Relaxed structures: LaPdCd

Films of LaPdCd with (10-10) faces were cut to different thicknesses. Each has the bulk's composition, and bare surfaces. The in-plane lattice was held at the bulk's, and all atoms relaxed.

LaPdCd (P-62m), relaxed in r2SCAN:
{"group": "P-62m", "cell": {"a": 7.755, "c": 4.131}, "sites": [["Cd", "3g", 0, 0.2452, 0.5], ["La", "3f", 0, 0.5904, 0], ["Pd", "1a", 0, 0, 0], ["Pd", "2d", "1/3", "2/3", 0.5]]}

LaPdCd (P-62m), relaxed in r2SCAN+D3(BJ)-ATM+SOC:
{"group": "P-62m", "cell": {"a": 7.714, "c": 4.115}, "sites": [["Cd", "3g", 0, 0.2454, 0.5], ["La", "3f", 0, 0.5903, 0], ["Pd", "1a", 0, 0, 0], ["Pd", "2d", "1/3", "2/3", 0.5]]}

The (10-10) surface of LaPdCd (P-62m), 6.6 Å film, relaxed in r2SCAN:
9
Lattice="7.7507 0 0 0 4.1342 0 0 0 18.4137" pbc="T T F"
La 5.559 0 6.647
Pd 7.679 2.067 7.142
Cd 2.852 2.067 7.395
La 0.761 0 9.207
Pd 3.918 0 9.207
Cd 5.77 2.067 9.207
Cd 2.852 2.067 11.019
Pd 7.679 2.067 11.272
La 5.559 0 11.767

The (10-10) surface of LaPdCd (P-62m), 6.6 Å film, relaxed in PBEsol:
9
Lattice="7.6374 0 0 0 4.0961 0 0 0 18.4137" pbc="T T F"
La 5.492 0 6.678
Pd 7.565 2.048 7.157
Cd 2.808 2.048 7.43
La 0.744 0 9.207
Pd 3.849 0 9.207
Cd 5.682 2.048 9.207
Cd 2.808 2.048 10.984
Pd 7.565 2.048 11.256
La 5.492 0 11.736

The (10-10) surface of LaPdCd (P-62m), 6.6 Å film, relaxed in r2SCAN+D3(BJ)-ATM+SOC:
9
Lattice="7.7146 0 0 0 4.115 0 0 0 18.4137" pbc="T T F"
La 5.531 0 6.643
Pd 7.649 2.057 7.142
Cd 2.839 2.057 7.398
La 0.756 0 9.207
Pd 3.892 0 9.207
Cd 5.743 2.057 9.207
Cd 2.839 2.057 11.016
Pd 7.649 2.057 11.272
La 5.531 0 11.771

The (10-10) surface of LaPdCd (P-62m), 13.2 Å film, relaxed in r2SCAN:
18
Lattice="7.7507 0 0 0 4.1342 0 0 0 25.0279" pbc="T T F"
La 5.536 0 6.639
Pd 7.626 2.067 7.107
Cd 2.779 2.067 7.345
Pd 3.914 0 9.029
La 0.696 0 9.16
Cd 5.778 2.067 9.278
Cd 2.974 2.067 10.743
Pd 0.067 2.067 11.414
La 5.508 0 11.95
La 1.633 0 13.078
Pd 3.942 2.067 13.614
Cd 6.85 2.067 14.285
Cd 1.903 2.067 15.749
La 4.571 0 15.868
Pd 0.039 0 15.998
Cd 6.654 2.067 17.683
Pd 3.751 2.067 17.921
La 1.661 0 18.389

The (10-10) surface of LaPdCd (P-62m), 13.2 Å film, relaxed in PBEsol:
18
Lattice="7.6374 0 0 0 4.0961 0 0 0 25.0279" pbc="T T F"
La 5.48 0 6.721
Pd 7.517 2.048 7.176
Cd 2.734 2.048 7.427
Pd 3.844 0 9.075
La 0.686 0 9.215
Cd 5.693 2.048 9.324
Cd 2.929 2.048 10.782
Pd 0.062 2.048 11.432
La 5.424 0 11.953
La 1.605 0 13.075
Pd 3.881 2.048 13.596
Cd 6.748 2.048 14.246
Cd 1.874 2.048 15.703
La 4.505 0 15.813
Pd 0.025 0 15.953
Cd 6.552 2.048 17.6
Pd 3.698 2.048 17.852
La 1.661 0 18.307

The (10-10) surface of LaPdCd (P-62m), 13.2 Å film, relaxed in r2SCAN+D3(BJ)-ATM+SOC:
18
Lattice="7.7146 0 0 0 4.115 0 0 0 25.0279" pbc="T T F"
La 5.51 0 6.649
Pd 7.598 2.057 7.12
Cd 2.769 2.057 7.364
Pd 3.892 0 9.049
La 0.692 0 9.175
Cd 5.751 2.057 9.289
Cd 2.958 2.057 10.755
Pd 0.063 2.057 11.419
La 5.482 0 11.951
La 1.625 0 13.077
Pd 3.92 2.057 13.609
Cd 6.816 2.057 14.273
Cd 1.894 2.057 15.739
La 4.549 0 15.853
Pd 0.034 0 15.978
Cd 6.627 2.057 17.664
Pd 3.741 2.057 17.908
La 1.653 0 18.379

The (10-10) surface of LaPdCd (P-62m), 19.8 Å film, relaxed in r2SCAN:
27
Lattice="7.7507 0 0 0 4.1342 0 0 0 31.6421" pbc="T T F"
La 5.511 0 6.588
Pd 7.601 2.067 7.06
Cd 2.746 2.067 7.272
Pd 3.88 0 8.957
La 0.682 0 9.105
Cd 5.75 2.067 9.229
Cd 2.97 2.067 10.698
Pd 0.066 2.067 11.346
La 5.498 0 11.897
La 1.626 0 13.055
Pd 3.9 2.067 13.567
Cd 6.841 2.067 14.185
Pd 0.053 0 15.821
La 4.615 0 15.821
Cd 1.949 2.067 15.821
Cd 6.841 2.067 17.457
Pd 3.9 2.067 18.075
La 1.626 0 18.587
La 5.498 0 19.745
Pd 0.066 2.067 20.297
Cd 2.97 2.067 20.944
Cd 5.75 2.067 22.413
La 0.682 0 22.537
Pd 3.88 0 22.686
Cd 2.746 2.067 24.37
Pd 7.601 2.067 24.582
La 5.511 0 25.054

The (10-10) surface of LaPdCd (P-62m), 19.8 Å film, relaxed in PBEsol:
27
Lattice="7.6374 0 0 0 4.0961 0 0 0 31.6421" pbc="T T F"
La 5.457 0 6.717
Pd 7.494 2.048 7.181
Cd 2.705 2.048 7.405
Pd 3.815 0 9.053
La 0.674 0 9.213
Cd 5.668 2.048 9.326
Cd 2.924 2.048 10.786
Pd 0.059 2.048 11.415
La 5.411 0 11.952
La 1.598 0 13.102
Pd 3.842 2.048 13.599
Cd 6.733 2.048 14.202
Pd 0.05 0 15.821
La 4.547 0 15.821
Cd 1.928 2.048 15.821
Cd 6.733 2.048 17.44
Pd 3.842 2.048 18.043
La 1.598 0 18.54
La 5.411 0 19.69
Pd 0.059 2.048 20.227
Cd 2.924 2.048 20.857
Cd 5.668 2.048 22.317
La 0.674 0 22.429
Pd 3.815 0 22.589
Cd 2.705 2.048 24.237
Pd 7.494 2.048 24.461
La 5.457 0 24.925

The (10-10) surface of LaPdCd (P-62m), 19.8 Å film, relaxed in r2SCAN+D3(BJ)-ATM+SOC:
27
Lattice="7.7146 0 0 0 4.115 0 0 0 31.6421" pbc="T T F"
La 5.487 0 6.614
Pd 7.575 2.057 7.09
Cd 2.74 2.057 7.309
Pd 3.859 0 8.996
La 0.68 0 9.138
Cd 5.724 2.057 9.256
Cd 2.954 2.057 10.726
Pd 0.062 2.057 11.368
La 5.471 0 11.915
La 1.617 0 13.068
Pd 3.881 2.057 13.578
Cd 6.806 2.057 14.192
Pd 0.051 0 15.821
La 4.59 0 15.821
Cd 1.938 2.057 15.821
Cd 6.806 2.057 17.45
Pd 3.881 2.057 18.064
La 1.617 0 18.574
La 5.471 0 19.727
Pd 0.062 2.057 20.274
Cd 2.954 2.057 20.916
Cd 5.724 2.057 22.386
La 0.68 0 22.504
Pd 3.859 0 22.646
Cd 2.74 2.057 24.333
Pd 7.575 2.057 24.552
La 5.487 0 25.028
